NaNbSe2 (P-6m2)

NaNbSe2 was derived from KNbS2 (P-6m2) by replacing K by Na, then replacing S by Se.

Method
Our DFT code relaxed the cell in HSE06, with our DFT code's soft PAW datasets, plane waves to 420 eV, Gaussian smearing of 0.02 eV. That geometry also served for RPA@r2SCAN (VASP). A copy was also relaxed with r2SCAN (our DFT code) and the hybrid HISS+SOC (our DFT code).

Computing times, on virtual CPUs of a shared AMD EPYC server
Method | k-points | One run
HSE06 (our DFT code) | 10×10×4 | 56 s on 2 CPUs
HSE06 (VASP) | 5×5×2 | not given
r2SCAN (our DFT code) | 10×10×4 | 25 s on 1 CPU
MGGAC (VASP) | 10×10×4 | not given
LAK (VASP) | 10×10×4 | not given
HISS+SOC (our DFT code) | 5×5×2 | 90 s on 2 CPUs
RPA@r2SCAN (VASP) | n/a | not given
One run is the wall time to compute the 4-atom cell from scratch, at fixed geometry with those k-points, plus any analysis of its bands, orbitals and charges, which differs between methods. Semilocal runs correct the energies, forces and stresses of HSE06 (VASP) and HISS+SOC (our DFT code) for a coarse k-mesh, and a single run's time leaves them out. The RPA's time for a cell covers about twenty starts of its program, on the primitive cell and several k-meshes, which count as one run.

The RPA's numerical error is about 5 meV per atom in a crystal with a clear gap and 15 in one without, or at times three times that, so it doesn't resolve smaller differences. HISS is a doubly range-separated hybrid on PBE, with exact exchange only at middle range.

Structure
Hexagonal, P-6m2 (No. 187), with a = 3.528 Å, c = 7.531 Å
Se 2g (0, 0, 0.283)
Na 1e (2/3, 1/3, 0)
Nb 1f (2/3, 1/3, 1/2)

Stability
At 0 K, PBEsol in the program GPAW finds no imaginary vibration at the zone centre.

Properties
Property | Method and value
Band gap (eV) | HSE06 gives 0.84, r2SCAN gives 0.58, HISS+SOC gives 0.93
Formation energy (eV/atom) | HSE06 gives −1.159, r2SCAN gives −1.181, RPA@r2SCAN gives −1.177
Volume per atom (Å³) | HSE06 gives 20.29, r2SCAN gives 20.57, HISS+SOC gives 20.17
Bulk modulus (GPa) | HISS+SOC gives 72
Harmonic-mean electron mass (m_e) | r2SCAN gives 0.543, HISS+SOC gives 0.475
Harmonic-mean hole mass (m_e) | r2SCAN gives 0.74
Shear modulus (GPa) | HISS+SOC gives 41
Debye temperature from elasticity (K) | HISS+SOC gives 327
Highest TO phonon at Γ (cm⁻¹) | HISS+SOC gives 330

In HSE06 the gap is indirect; the valence edge is mainly Nb d. LDA in the program Quantum ESPRESSO disagrees on the band gap, giving 0.31 eV.